Relaxed structures: SnGe3Si6

One point defect at a time was put into SnGe3Si6: Ge vacancy (site 1 of 2); Ge interstitial; H interstitial. The perfect cell has 30 atoms. Its lattice was held, and the atoms relaxed.

A neutral Ge vacancy (site 1 of 2) in SnGe3Si6 (I-4m2), 30-atom cell, relaxed in r2SCAN:
29
Lattice="-3.969 -3.969 0 7.938 -3.969 0 -1.9845 -1.9845 14.0621" pbc="T T T"
Si 0 -5.954 1.577
Si 3.964 -5.952 1.584
Si 0.005 -1.986 1.584
Si -3.969 -3.969 2.906
Si -0.003 -3.966 2.907
Si 3.972 -3.972 2.907
Ge -1.983 -3.969 4.312
Ge 1.985 -3.969 4.325
Ge 5.953 -3.969 4.312
Si 1.957 -5.965 5.717
Si -1.957 -5.942 5.717
Si -1.985 -1.985 5.693
Ge 3.949 -5.922 7.074
Ge 0.02 -2.016 7.074
Ge 0 -5.954 7.204
Si -3.969 -3.969 8.375
Si 3.868 -4.026 8.581
Si 0.101 -3.912 8.581
Ge 1.989 -7.953 9.763
Ge -1.989 -3.954 9.763
Si -2.034 -6.014 10.991
Si 2.034 -5.893 10.991
Si -1.985 -1.985 11.186
Si 0 -5.954 12.266
Si -3.932 -5.972 12.407
Si 3.932 -5.935 12.407
Sn 0.007 -7.899 14.004
Sn -3.969 -3.969 14.032
Sn -0.007 -4.008 14.004

A neutral Ge vacancy (site 1 of 2) in SnGe3Si6 (I-4m2), 30-atom cell, relaxed in PBEsol:
29
Lattice="-3.9632 -3.9632 0 7.9264 -3.9632 0 -1.9816 -1.9816 14.0225" pbc="T T T"
Si 0 -5.945 1.554
Si 3.957 -5.944 1.568
Si 0.006 -1.982 1.568
Si -3.963 -3.963 2.895
Si -0.007 -3.958 2.897
Si 3.97 -3.968 2.897
Ge -1.983 -3.962 4.313
Ge 1.982 -3.963 4.328
Ge 5.947 -3.965 4.313
Si 1.935 -5.962 5.733
Si -1.935 -5.927 5.733
Si -1.982 -1.982 5.703
Ge 3.934 -5.891 7.078
Ge 0.029 -2.036 7.078
Ge 0 -5.945 7.276
Si -3.963 -3.963 8.344
Si 3.766 -4.051 8.677
Si 0.197 -3.875 8.677
Ge 1.982 -7.941 9.74
Ge -1.982 -3.948 9.74
Si -2.061 -6.107 10.84
Si 2.061 -5.783 10.84
Si -1.982 -1.982 11.174
Si 0 -5.945 12.128
Si -3.902 -5.975 12.351
Si 3.902 -5.915 12.351
Sn 0.014 -7.858 13.928
Sn -0.014 -4.031 13.928
Sn -3.963 -3.963 13.969

A neutral Ge interstitial in SnGe3Si6 (I-4m2), 30-atom cell, relaxed in r2SCAN:
{"group": "F222", "cell": {"a": 5.613, "b": 16.839, "c": 28.124}, "sites": [["Ge", "4a", 0, 0, 0], ["Ge", "4c", 0.25, 0.25, 0.25], ["Ge", "8f", 0, 0.1672, 0.5], ["Ge", "8g", 0, 0, 0.4043], ["Ge", "16k", 0.0018, 0.1668, 0.0965], ["Si", "8g", 0, 0, 0.1904], ["Si", "8h", 0.25, 0.25, 0.1463], ["Si", "8h", 0.25, 0.25, 0.5485], ["Si", "16k", 0.0048, 0.1632, 0.6902], ["Si", "16k", 0.2444, 0.0815, 0.8559], ["Si", "16k", 0.249, 0.0837, 0.4521], ["Sn", "4d", 0.25, 0.25, 0.75], ["Sn", "8i", 0.25, 0.078, 0.25]]}

A neutral Ge interstitial in SnGe3Si6 (I-4m2), 30-atom cell, relaxed in PBEsol:
{"group": "F222", "cell": {"a": 5.605, "b": 16.814, "c": 28.045}, "sites": [["Ge", "4a", 0, 0, 0], ["Ge", "4c", 0.25, 0.25, 0.25], ["Ge", "8f", 0, 0.1673, 0.5], ["Ge", "8g", 0, 0, 0.4045], ["Ge", "16k", 0.0031, 0.1672, 0.0967], ["Si", "8g", 0, 0, 0.1903], ["Si", "8h", 0.25, 0.25, 0.1469], ["Si", "8h", 0.25, 0.25, 0.5486], ["Si", "16k", 0.0067, 0.1622, 0.6898], ["Si", "16k", 0.2432, 0.0811, 0.8563], ["Si", "16k", 0.2491, 0.0839, 0.4522], ["Sn", "4d", 0.25, 0.25, 0.75], ["Sn", "8i", 0.25, 0.0779, 0.25]]}

A neutral H interstitial in SnGe3Si6 (I-4m2), 30-atom cell, relaxed in r2SCAN:
31
Lattice="-3.969 -3.969 0 7.938 -3.969 0 -1.9845 -1.9845 14.0621" pbc="T T T"
Sn 5.961 -5.889 0.048
Sn 1.981 -1.917 0.001
Sn 1.979 -5.365 0.433
Si 0.013 -1.977 1.632
Si -0.091 -5.955 1.704
Si 4.046 -5.953 1.711
Si -3.965 -3.985 2.958
Si -0.02 -3.951 2.956
Si 3.983 -3.973 2.985
Ge 1.976 -3.96 4.33
Ge -1.992 -3.94 4.349
Ge 5.969 -3.943 4.349
Si -1.984 -5.942 5.69
Si 1.99 -5.936 5.702
Si 5.948 -5.93 5.708
Ge 0.001 -5.956 7.049
Ge 3.965 -5.942 7.063
Ge 0.004 -1.979 7.054
Si -3.963 -3.965 8.416
Si 0.011 -3.974 8.404
Si 3.954 -3.965 8.415
Ge 1.972 -7.965 9.751
Ge -1.963 -3.994 9.764
Ge 1.978 -3.972 9.788
Si 1.955 -5.992 11.109
Si -1.941 -2.009 11.118
Si -1.997 -5.956 11.169
Si 3.972 -6.074 12.314
Si 0.001 -5.88 12.43
Si -3.969 -5.873 12.474
H 3.962 -4.742 13.027

A neutral H interstitial in SnGe3Si6 (I-4m2), 30-atom cell, relaxed in PBEsol:
31
Lattice="-3.9632 -3.9632 0 7.9264 -3.9632 0 -1.9816 -1.9816 14.0225" pbc="T T T"
Sn 5.955 -5.846 0.056
Sn 1.972 -5.315 0.47
Si 0.021 -1.996 1.626
Si -0.107 -5.98 1.696
Si 4.044 -5.974 1.71
Si -0.019 -3.97 2.939
Si -3.956 -4.006 2.953
Si 3.975 -3.993 2.978
Ge 1.969 -3.965 4.315
Ge -1.985 -3.941 4.336
Ge 5.961 -3.945 4.335
Si -1.981 -5.942 5.671
Si 1.987 -5.935 5.687
Si 5.939 -5.927 5.693
Ge 0 -5.955 7.029
Ge 3.959 -5.938 7.046
Ge 0.005 -1.98 7.034
Si -3.955 -3.963 8.397
Si 0.012 -3.974 8.378
Si 3.945 -3.964 8.396
Ge 1.969 -7.962 9.725
Ge -1.956 -3.995 9.74
Ge 1.971 -3.974 9.766
Si -1.995 -5.952 11.141
Si 1.952 -5.991 11.082
Si -1.936 -2.011 11.09
Si 3.968 -6.027 12.289
Si -0.001 -5.863 12.396
Si -3.962 -5.827 12.438
H -0.005 -8.603 12.927
Sn -0.007 -3.872 14.009
